Tetragonal LuB2C2 from first principles

This crystal was built from YB2C2 (I4/mcm) by replacing Y by Lu.

Method
The geometry is from r2SCAN (our DFT code, 500 eV cutoff) under symmetry constraints. Values from the hybrid HSE06 (our DFT code) and PBEsol (our DFT code) follow a separate relaxation.

Computing times, on virtual CPUs of a shared AMD EPYC server
Method | k-points | One run
r2SCAN (our DFT code) | 9×9×9 | 62 s on 1 CPU
PBEsol (our DFT code) | 9×9×9 | 34 s on 1 CPU
LAK (VASP) | 9×9×9 | not given
OFR2 (VASP) | 9×9×9 | not given
HSE06 (our DFT code) | 9×9×9 | 60 s on 8 CPUs
One run is the wall time to compute the 10-atom cell from scratch, at fixed geometry with those k-points, plus any analysis of its bands, orbitals and charges, which differs between methods.

The formation energy's elemental references include diamond-cubic C. The resistivity is only the part that phonons cause in a perfect, ordered crystal, by the Boltzmann equation with harmonic phonons and no thermal expansion. In tests, half of 74 compounds measured 1.1 to 2 times r2SCAN's value, or 1.2 to 2.1 times PBEsol's, in part from their defects. A quarter measured more, carbides often several times as much, and a few about a third less than was computed. The mean over directions is the inverse of the mean conductivity, and is near a polycrystal's value. HSE06 tends to make a metal's bands too wide and its moments too large, so a GGA is often nearer to measurement. The density of states is a broadened average over interpolated bands, and can be 20% or more from the value at the Fermi level itself.

Structure
Tetragonal, I4/mcm (No. 140), with a = 5.298 Å, c = 6.922 Å
B 8h (0.136, 0.364, 0)
C 8h (0.337, 0.163, 0)
Lu 4a (0, 0, 1/4)

Stability
At 0 K, r2SCAN finds no imaginary vibration in a supercell of 80 atoms.

Properties
Formation energy (eV/atom): r2SCAN gives −0.515, HSE06 gives −0.445, PBEsol gives −0.426
Volume per atom (Å³): r2SCAN gives 9.72, HSE06 gives 9.73, PBEsol gives 9.51
Resistivity from phonons at 300 K (mean over directions), in μΩ cm: r2SCAN gives 16.8, PBEsol gives 14.9
Bulk modulus (GPa): PBEsol gives 191
Density of states at E_F (states/eV per atom): r2SCAN gives 0.15, HSE06 gives 0.13, PBEsol gives 0.16

It has no band gap in r2SCAN, and the states at the Fermi level are mainly Lu d and B p. It has none in HSE06 either.

Experiment
A sample of this composition has been made, with a cell that fits P4/mbm (Ohoyama et al., 2001).